Crystal record: La2Pd4Zn3Hg (C222)

This crystal was derived from LaPt2Zn2 (I4/mmm) by replacing Pt by Pd, then replacing 25% of the Zn by Hg in an ordered pattern.

The geometry is from r2SCAN (our DFT code, 500 eV cutoff) under symmetry constraints. Values from PBEsol (our DFT code), the machine-learned potential MACE-MPA-0 and BEEF-vdW (VASP) follow a separate relaxation.

Computing times, on virtual CPUs of a shared AMD EPYC server
Method | k-points | One run
r2SCAN (our DFT code) | 8×8×8 | 2.3 min on 2 CPUs
PBEsol (our DFT code) | 8×8×8 | 2.3 min on 1 CPU
BEEF-vdW (VASP) | 8×8×8 | not given
r2SCAN+SOC (our DFT code) | 8×8×8 | 3.7 min on 4 CPUs
MACE-MPA-0 | n/a | under 1 s on 1 CPU
One run is the wall time to compute the 10-atom cell from scratch, at fixed geometry with those k-points, plus any analysis of its bands, orbitals and charges, which differs between methods.

BEEF-vdW is a GGA with nonlocal correlation for dispersion forces, fitted with surface chemistry in mind. The density of states is a broadened average over interpolated bands, and can be 20% or more from the value at the Fermi level itself.

data_La2Pd4Zn3Hg
_symmetry_space_group_name_H-M 'C222'
_symmetry_Int_Tables_number 21
_cell_length_a 5.833
_cell_length_b 11.826
_cell_length_c 5.84
_cell_angle_alpha 90
_cell_angle_beta 90
_cell_angle_gamma 90
loop_
_atom_site_label
_atom_site_fract_x
_atom_site_fract_y
_atom_site_fract_z
Hg1 0 0.5 0
Zn1 0 0 0.5
Zn2 0 0 0
Zn3 0 0.5 0.5
La1 0.25 0.75 0.2472
Pd1 0.2315 0.1372 0.2669

At 0 K, PBEsol finds no imaginary vibration at the zone centre. Its r2SCAN energy of mixing from LaPd2Zn2 and LaPd2Hg2 in the I4/mmm structure is +6 meV/atom.

Formation energy (eV/atom): r2SCAN gives −0.629, PBEsol gives −0.575, MACE-MPA-0 gives −0.603, BEEF-vdW gives −0.572
Volume per atom (Å³): r2SCAN gives 20.14, PBEsol gives 19.51, MACE-MPA-0 gives 20.56, BEEF-vdW gives 21.22
Bulk modulus (GPa): r2SCAN gives 93, PBEsol gives 97, MACE-MPA-0 gives 76
Density of states within 0.4 eV of E_F (states/eV per atom): r2SCAN gives 0.47, PBEsol gives 0.49, BEEF-vdW gives 0.53
Shear modulus (GPa): r2SCAN gives 15, PBEsol gives 16, MACE-MPA-0 gives 16
Debye temperature from elasticity (K): r2SCAN gives 161, PBEsol gives 165, MACE-MPA-0 gives 168

It has no band gap in r2SCAN.